Relaxed structures: Ca3Pt8In

In Ca3Pt8In, one In atom in 4 was replaced by Zn, Cd or Sn. All runs used one cell of 48 atoms, in which the atoms and the lattice relaxed.

Ca3Pt8In (R3m), relaxed in r2SCAN:
{"group": "R3m", "cell": {"a": 5.391, "c": 26.396}, "sites": [["Ca", "3a", 0, 0, 0.0003], ["Ca", "3a", 0, 0, 0.4949], ["Ca", "3a", 0, 0, 0.8729], ["In", "3a", 0, 0, 0.372], ["Pt", "3a", 0, 0, 0.1855], ["Pt", "3a", 0, 0, 0.6856], ["Pt", "9b", 0.0016, 0.5008, 0.9356], ["Pt", "9b", 0.1669, 0.3337, 0.7686]]}

Ca3Pt8In (R3m), relaxed in PBEsol:
{"group": "R3m", "cell": {"a": 5.357, "c": 26.238}, "sites": [["Ca", "3a", 0, 0, 0.1271], ["Ca", "3a", 0, 0, 0.5049], ["Ca", "3a", 0, 0, 0.9998], ["In", "3a", 0, 0, 0.6277], ["Pt", "3a", 0, 0, 0.3144], ["Pt", "3a", 0, 0, 0.8145], ["Pt", "9b", 0.0004, 0.5002, 0.5648], ["Pt", "9b", 0.1675, 0.3349, 0.3977]]}

Zn substituting for In in Ca3Pt8In (R3m), 1 in 4, relaxed in r2SCAN:
{"group": "R3m", "cell": {"a": 10.772, "c": 26.356}, "sites": [["Ca", "3a", 0, 0, 0.0104], ["Ca", "3a", 0, 0, 0.4993], ["Ca", "3a", 0, 0, 0.6268], ["Ca", "9b", 0.0006, 0.5003, 0.005], ["Ca", "9b", 0.002, 0.501, 0.6268], ["Ca", "9b", 0.1693, 0.3387, 0.8322], ["In", "9b", 0.1674, 0.3349, 0.4619], ["Pt", "3a", 0, 0, 0.3141], ["Pt", "3a", 0, 0, 0.8142], ["Pt", "9b", 0.0002, 0.5001, 0.3143], ["Pt", "9b", 0.0015, 0.5007, 0.8137], ["Pt", "9b", 0.0826, 0.1653, 0.2301], ["Pt", "9b", 0.0835, 0.1669, 0.7313], ["Pt", "9b", 0.1663, 0.0832, 0.3979], ["Pt", "9b", 0.1673, 0.0836, 0.8974], ["Pt", "18c", 0.0007, 0.2504, 0.564], ["Pt", "18c", 0.0834, 0.4164, 0.7313], ["Zn", "3a", 0, 0, 0.1369]]}

Zn substituting for In in Ca3Pt8In (R3m), 1 in 4, relaxed in PBEsol:
{"group": "R3m", "cell": {"a": 10.7, "c": 26.204}, "sites": [["Ca", "3a", 0, 0, 0.0086], ["Ca", "3a", 0, 0, 0.4995], ["Ca", "3a", 0, 0, 0.627], ["Ca", "9b", 0.0005, 0.5002, 0.0049], ["Ca", "9b", 0.0013, 0.5006, 0.6269], ["Ca", "9b", 0.1696, 0.3392, 0.8325], ["In", "9b", 0.1674, 0.3348, 0.4614], ["Pt", "3a", 0, 0, 0.3143], ["Pt", "3a", 0, 0, 0.8144], ["Pt", "9b", 0.0001, 0.5001, 0.3145], ["Pt", "9b", 0.0012, 0.5006, 0.8141], ["Pt", "9b", 0.0826, 0.1651, 0.2303], ["Pt", "9b", 0.0835, 0.167, 0.7315], ["Pt", "9b", 0.1664, 0.0832, 0.398], ["Pt", "9b", 0.1674, 0.0837, 0.8976], ["Pt", "18c", 0.0007, 0.2504, 0.5642], ["Pt", "18c", 0.0841, 0.4171, 0.7316], ["Zn", "3a", 0, 0, 0.1312]]}

Cd substituting for In in Ca3Pt8In (R3m), 1 in 4, relaxed in r2SCAN:
{"group": "R3m", "cell": {"a": 10.774, "c": 26.404}, "sites": [["Ca", "3a", 0, 0, 0.0061], ["Ca", "3a", 0, 0, 0.4996], ["Ca", "3a", 0, 0, 0.6271], ["Ca", "9b", 0.0002, 0.5001, 0.0052], ["Ca", "9b", 0.0004, 0.5002, 0.627], ["Ca", "9b", 0.1682, 0.3364, 0.8328], ["Cd", "3a", 0, 0, 0.1278], ["In", "9b", 0.1671, 0.3342, 0.4616], ["Pt", "3a", 0, 0, 0.3145], ["Pt", "3a", 0, 0, 0.8143], ["Pt", "9b", 0, 0.5, 0.8143], ["Pt", "9b", 0, 0.5, 0.3145], ["Pt", "9b", 0.0828, 0.1656, 0.231], ["Pt", "9b", 0.0834, 0.1669, 0.7314], ["Pt", "9b", 0.1663, 0.0832, 0.398], ["Pt", "9b", 0.1675, 0.0837, 0.8976], ["Pt", "18c", 0.0008, 0.2503, 0.5643], ["Pt", "18c", 0.0836, 0.4167, 0.7315]]}

Cd substituting for In in Ca3Pt8In (R3m), 1 in 4, relaxed in PBEsol:
{"group": "R3m", "cell": {"a": 10.708, "c": 26.242}, "sites": [["Ca", "3a", 0, 0, 0.3729], ["Ca", "3a", 0, 0, 0.5003], ["Ca", "3a", 0, 0, 0.994], ["Ca", "9b", 0.0028, 0.5014, 0.5004], ["Ca", "9b", 0.1668, 0.3336, 0.3284], ["Ca", "9b", 0.1668, 0.3337, 0.7063], ["Cd", "3a", 0, 0, 0.8724], ["In", "9b", 0.0006, 0.5003, 0.8722], ["Pt", "3a", 0, 0, 0.1856], ["Pt", "3a", 0, 0, 0.6854], ["Pt", "9b", 0.0832, 0.1663, 0.6018], ["Pt", "9b", 0.0837, 0.1675, 0.1023], ["Pt", "9b", 0.1656, 0.0828, 0.769], ["Pt", "9b", 0.1667, 0.3334, 0.0188], ["Pt", "9b", 0.1668, 0.3336, 0.519], ["Pt", "9b", 0.1669, 0.0834, 0.2685], ["Pt", "18c", 0.0003, 0.2499, 0.9351], ["Pt", "18c", 0.0838, 0.4163, 0.1023]]}

Sn substituting for In in Ca3Pt8In (R3m), 1 in 4, relaxed in r2SCAN:
{"group": "R3m", "cell": {"a": 10.789, "c": 26.382}, "sites": [["Ca", "3a", 0, 0, 0.0065], ["Ca", "3a", 0, 0, 0.4997], ["Ca", "3a", 0, 0, 0.627], ["Ca", "9b", 0.0002, 0.5001, 0.6271], ["Ca", "9b", 0.0029, 0.5015, 0.4996], ["Ca", "9b", 0.1668, 0.3337, 0.3384], ["In", "9b", 0.0013, 0.5007, 0.1281], ["Pt", "3a", 0, 0, 0.3141], ["Pt", "3a", 0, 0, 0.8144], ["Pt", "9b", 0.0001, 0.5001, 0.3144], ["Pt", "9b", 0.0832, 0.1664, 0.2306], ["Pt", "9b", 0.0834, 0.1667, 0.7314], ["Pt", "9b", 0.1664, 0.0832, 0.3978], ["Pt", "9b", 0.1669, 0.3339, 0.1474], ["Pt", "9b", 0.1673, 0.0837, 0.8978], ["Pt", "18c", 0.0008, 0.2506, 0.5643], ["Pt", "18c", 0.0826, 0.4157, 0.7312], ["Sn", "3a", 0, 0, 0.1324]]}

Sn substituting for In in Ca3Pt8In (R3m), 1 in 4, relaxed in PBEsol:
{"group": "R3m", "cell": {"a": 10.72, "c": 26.23}, "sites": [["Ca", "3a", 0, 0, 0.005], ["Ca", "3a", 0, 0, 0.4998], ["Ca", "3a", 0, 0, 0.6272], ["Ca", "9b", 0.0019, 0.501, 0.4999], ["Ca", "9b", 0.1668, 0.3336, 0.9605], ["Ca", "9b", 0.1668, 0.3337, 0.3383], ["In", "9b", 0.0006, 0.5003, 0.1278], ["Pt", "3a", 0, 0, 0.3141], ["Pt", "3a", 0, 0, 0.8145], ["Pt", "9b", 0.0831, 0.1663, 0.2306], ["Pt", "9b", 0.0834, 0.1668, 0.7315], ["Pt", "9b", 0.1665, 0.0832, 0.3978], ["Pt", "9b", 0.1667, 0.3335, 0.6479], ["Pt", "9b", 0.1674, 0.0837, 0.8978], ["Pt", "9b", 0.1675, 0.3349, 0.1477], ["Pt", "18c", 0.0008, 0.2505, 0.5645], ["Pt", "18c", 0.083, 0.4162, 0.7315], ["Sn", "3a", 0, 0, 0.129]]}
